Relaxed structures: K2MnGeF6

In K2MnGeF6, one Ge atom in 4 was replaced by Al, Ag or In. All runs used one cell of 40 atoms, in which the atoms and the lattice relaxed.

K2MnGeF6 (R-3), spin-polarized, relaxed in r2SCAN:
{"group": "R-3", "cell": {"a": 6.074, "c": 14.548}, "sites": [["F", "18f", 0.0113, 0.5616, 0.7485], ["Ge", "3b", 0, 0, 0.5], ["K", "6c", 0, 0, 0.2487], ["Mn", "3a", 0, 0, 0]]}

Al substituting for Ge in K2MnGeF6 (R-3), 1 in 4, spin-polarized, relaxed in r2SCAN:
{"group": "R-3", "cell": {"a": 12.166, "c": 14.186}, "sites": [["Al", "3b", 0, 0, 0.5], ["F", "18f", 0.005, 0.2913, 0.2615], ["F", "18f", 0.0321, 0.7923, 0.235], ["F", "18f", 0.0443, 0.8862, 0.9145], ["F", "18f", 0.061, 0.1419, 0.4251], ["Ge", "9d", 0, 0.5, 0.5], ["K", "6c", 0, 0, 0.243], ["K", "18f", 0.0072, 0.5113, 0.2506], ["Mn", "3a", 0, 0, 0], ["Mn", "9e", 0, 0.5, 0]]}

Al substituting for Ge in K2MnGeF6 (R-3), 1 in 4, spin-polarized, relaxed in PBEsol:
{"group": "R-3", "cell": {"a": 12.05, "c": 14.313}, "sites": [["Al", "3b", 0, 0, 0.5], ["F", "18f", 0.0059, 0.7291, 0.7337], ["F", "18f", 0.0176, 0.7836, 0.2427], ["F", "18f", 0.0424, 0.8829, 0.9159], ["F", "18f", 0.0628, 0.1434, 0.426], ["Ge", "9d", 0, 0.5, 0.5], ["K", "6c", 0, 0, 0.2457], ["K", "18f", 0.0085, 0.502, 0.2496], ["Mn", "3a", 0, 0, 0], ["Mn", "9e", 0, 0.5, 0]]}

Ag substituting for Ge in K2MnGeF6 (R-3), 1 in 4, spin-polarized, relaxed in r2SCAN:
{"group": "R-3", "cell": {"a": 12.113, "c": 14.542}, "sites": [["Ag", "3b", 0, 0, 0.5], ["F", "18f", 0.0017, 0.2245, 0.7416], ["F", "18f", 0.012, 0.2797, 0.2447], ["F", "18f", 0.0584, 0.1844, 0.4111], ["F", "18f", 0.0618, 0.8998, 0.9193], ["Ge", "9d", 0, 0.5, 0.5], ["K", "6c", 0, 0, 0.2623], ["K", "18f", 0.0007, 0.4985, 0.2457], ["Mn", "3a", 0, 0, 0], ["Mn", "9e", 0, 0.5, 0]]}

Ag substituting for Ge in K2MnGeF6 (R-3), 1 in 4, spin-polarized, relaxed in PBEsol:
{"group": "R-3", "cell": {"a": 12.075, "c": 14.547}, "sites": [["Ag", "3b", 0, 0, 0.5], ["F", "18f", 0.0014, 0.224, 0.7416], ["F", "18f", 0.0124, 0.2808, 0.2446], ["F", "18f", 0.0581, 0.1846, 0.4103], ["F", "18f", 0.0614, 0.8995, 0.9197], ["Ge", "9d", 0, 0.5, 0.5], ["K", "6c", 0, 0, 0.263], ["K", "18f", 0.0004, 0.4986, 0.2455], ["Mn", "3a", 0, 0, 0], ["Mn", "9e", 0, 0.5, 0]]}

In substituting for Ge in K2MnGeF6 (R-3), 1 in 4, spin-polarized, relaxed in r2SCAN:
{"group": "R-3", "cell": {"a": 12.156, "c": 14.649}, "sites": [["F", "18f", 0.0023, 0.2244, 0.7407], ["F", "18f", 0.0148, 0.283, 0.242], ["F", "18f", 0.05, 0.1754, 0.4117], ["F", "18f", 0.0648, 0.9026, 0.9191], ["Ge", "9d", 0, 0.5, 0.5], ["In", "3b", 0, 0, 0.5], ["K", "6c", 0, 0, 0.2511], ["K", "18f", 0.0075, 0.5061, 0.7517], ["Mn", "3a", 0, 0, 0], ["Mn", "9e", 0, 0.5, 0]]}

In substituting for Ge in K2MnGeF6 (R-3), 1 in 4, spin-polarized, relaxed in PBEsol:
{"group": "R-3", "cell": {"a": 12.112, "c": 14.721}, "sites": [["F", "18f", 0.0055, 0.2272, 0.7377], ["F", "18f", 0.0182, 0.2827, 0.2385], ["F", "18f", 0.0502, 0.1825, 0.4069], ["F", "18f", 0.0726, 0.9098, 0.9198], ["Ge", "9d", 0, 0.5, 0.5], ["In", "3b", 0, 0, 0.5], ["K", "6c", 0, 0, 0.2552], ["K", "18f", 0.0089, 0.508, 0.7523], ["Mn", "3a", 0, 0, 0], ["Mn", "9e", 0, 0.5, 0]]}
